Relaxed structures: TaNbC

In TaNbC, one C atom in 9 was replaced by B or P. All runs used one cell of 27 atoms, in which the atoms and the lattice relaxed.

B substituting for C in TaNbC (P3m1), 1 in 9, relaxed in PBEsol (GPAW):
{"group": "R3m", "cell": {"a": 9.317, "c": 14.826}, "sites": [["B", "3a", 0, 0, 0.9993], ["C", "3a", 0, 0, 0.3343], ["C", "3a", 0, 0, 0.6661], ["C", "18c", 0, 0.3335, 0.0002], ["Nb", "9b", 0.1081, 0.5541, 0.5812], ["Nb", "9b", 0.1102, 0.5551, 0.2491], ["Nb", "9b", 0.1109, 0.2217, 0.2499], ["Ta", "9b", 0.2211, 0.4422, 0.7518], ["Ta", "9b", 0.2217, 0.1108, 0.7502], ["Ta", "9b", 0.2218, 0.4436, 0.0843]]}

P substituting for C in TaNbC (P3m1), 1 in 9, relaxed in PBEsol (GPAW):
{"group": "R3m", "cell": {"a": 9.414, "c": 14.858}, "sites": [["C", "3a", 0, 0, 0.3341], ["C", "3a", 0, 0, 0.6666], ["C", "18c", 0.0002, 0.3352, 0.0003], ["Nb", "9b", 0.0959, 0.5479, 0.5793], ["Nb", "9b", 0.1109, 0.2218, 0.5831], ["Nb", "9b", 0.111, 0.2221, 0.2507], ["P", "3a", 0, 0, 0.9983], ["Ta", "9b", 0.2149, 0.4299, 0.7538], ["Ta", "9b", 0.2217, 0.1108, 0.4171], ["Ta", "9b", 0.2222, 0.1111, 0.7492]]}
